Relaxed structures: Al2TaNbO8

In Al2TaNbO8, one Al atom in 6 (site 1 of 2) was replaced by Zn, Ge or Cd. All runs used one cell of 36 atoms, in which the atoms and the lattice relaxed.

Zn substituting for Al (site 1 of 2) in Al2TaNbO8 (Cm), 1 in 6, spin-polarized, relaxed in PBEsol:
36
Lattice="-1.9961 -3.7803 6.1676 4.1516 1.8901 6.1633 -6.1487 5.6715 0.0045" pbc="T T T"
O -4.787 3.805 1.24
Nb -5.375 5.67 1.432
O -2.725 -0.025 2.935
O -2.686 3.811 2.921
O 0.666 -0.003 3.227
Ta -2.804 0 4.744
Ta -2.806 3.781 4.738
O -3.108 1.895 4.913
O -3.375 5.674 4.898
Al 0.815 0.007 5.062
Zn -5.371 1.892 5.055
Al 0.833 3.771 5.065
O -1.008 -0.074 5.32
O -4.87 -0.029 5.33
O 1.18 1.888 5.289
O -4.877 3.812 5.323
O -1.001 3.855 5.303
O -7.296 1.892 5.392
O -2.951 -0.021 7.016
O 0.938 -0.002 7.041
O 3.126 1.881 7.039
O -2.956 3.813 6.983
O 0.945 3.777 7.042
O -5.165 1.897 7.119
Al -4.817 -0.009 7.276
Al 1.285 1.884 7.284
Al -4.816 3.798 7.279
O -0.645 -1.907 7.422
O -0.668 1.883 7.383
Nb -1.166 -0.012 7.605
Nb -1.161 3.794 7.562
O -4.675 3.777 9.092
O -1.314 3.787 9.329
O -1.303 -0.002 9.397
Ta 1.27 -1.891 10.9
O 0.788 -0.007 11.082

Ge substituting for Al (site 1 of 2) in Al2TaNbO8 (Cm), 1 in 6, spin-polarized, relaxed in PBEsol:
36
Lattice="-1.9801 -3.7748 6.1725 4.1202 1.8887 6.1698 -6.0982 5.6613 0.0037" pbc="T T T"
O -4.717 3.786 1.253
Nb -5.276 5.657 1.482
O -2.633 0.002 2.942
O -2.625 3.792 2.932
O 0.642 0.003 3.265
Ta -2.799 3.789 4.731
Ta -2.783 -0.017 4.752
O -3.314 1.888 4.917
O -3.335 5.657 4.922
Al 0.81 0.023 5.082
Ge -5.286 1.885 5.059
Al 0.804 3.754 5.068
O -4.91 0.011 5.28
O -1.005 -0.007 5.329
O -7.112 1.891 5.339
O 1.196 1.887 5.278
O -4.901 3.764 5.286
O -1.023 3.778 5.35
O -2.95 -0.007 6.964
O 0.956 -0.002 7.039
O -5.127 1.889 7.017
O 3.151 1.883 6.969
O -2.955 3.785 6.993
O 0.955 3.776 7.021
Al -4.77 -0.028 7.293
Al 1.318 1.89 7.296
Al -4.789 3.799 7.312
O -0.615 -1.895 7.427
O -0.611 1.885 7.425
Nb -1.148 0.005 7.637
Nb -1.163 3.778 7.576
O -4.636 3.755 9.126
O -1.358 -0.008 9.427
O -1.298 3.787 9.443
Ta 1.285 -1.886 10.929
O 0.779 0.004 11.066

Cd substituting for Al (site 1 of 2) in Al2TaNbO8 (Cm), 1 in 6, spin-polarized, relaxed in PBEsol:
36
Lattice="-2.0072 -3.7979 6.2327 4.1882 1.8945 6.2299 -6.2008 5.698 -0.0009" pbc="T T T"
O -4.817 3.836 1.223
Nb -5.454 5.695 1.468
O -2.788 -0.029 3.003
O -2.722 3.802 2.951
O 0.683 0.001 3.276
Ta -2.797 -0.013 4.815
Ta -2.81 3.807 4.771
O -3.386 5.702 4.924
O -3.056 1.902 4.965
Al 0.83 0.02 5.124
Cd -5.436 1.896 5.06
Al 0.865 3.769 5.113
O 1.2 1.89 5.348
O -0.989 3.89 5.309
O -4.854 -0.106 5.424
O -0.999 -0.097 5.382
O -4.878 3.908 5.393
O -7.479 1.91 5.514
O -2.975 3.831 6.989
O -2.954 -0.02 7.107
O 0.943 0.005 7.129
O 0.947 3.773 7.11
O 3.126 1.879 7.205
O -5.194 1.911 7.257
Al -4.843 -0.021 7.372
O -0.669 1.88 7.437
Al 1.289 1.886 7.403
Al -4.84 3.83 7.365
O -0.642 -1.923 7.508
Nb -1.166 3.812 7.535
Nb -1.161 -0.019 7.694
O -4.681 3.818 9.179
O -1.433 3.808 9.272
O -1.272 -0.01 9.493
Ta 1.242 -1.904 10.984
O 0.814 -0.019 11.21
